Relaxed structures: MnMoP2

In MnMoP2 at 3 GPa, every Mo atom was replaced by Cr, Ru or W. Each began in the structure of MnMoP2, and the atoms and the lattice relaxed at 3 GPa within its symmetry.

MnCrP2 (P-6m2), at 3 GPa, spin-polarized, relaxed in PBEsol:
{"group": "P-6m2", "cell": {"a": 3.079, "c": 11.401}, "sites": [["Cr", "1a", 0, 0, 0], ["Cr", "1b", 0, 0, 0.5], ["Mn", "2g", 0, 0, 0.25], ["P", "2h", "1/3", "2/3", 0.1265], ["P", "2i", "2/3", "1/3", 0.3735]]}

MnRuP2 (P-6m2), at 3 GPa, spin-polarized, relaxed in PBEsol:
{"group": "P-6m2", "cell": {"a": 3.289, "c": 10.812}, "sites": [["Mn", "2g", 0, 0, 0.2499], ["P", "2h", "1/3", "2/3", 0.1319], ["P", "2i", "2/3", "1/3", 0.3677], ["Ru", "1a", 0, 0, 0], ["Ru", "1b", 0, 0, 0.5]]}

MnWP2 (P-6m2), at 3 GPa, spin-polarized, relaxed in PBEsol:
{"group": "P-6m2", "cell": {"a": 3.186, "c": 11.798}, "sites": [["Mn", "2g", 0, 0, 0.2498], ["P", "2h", "1/3", "2/3", 0.1357], ["P", "2i", "2/3", "1/3", 0.3644], ["W", "1a", 0, 0, 0], ["W", "1b", 0, 0, 0.5]]}
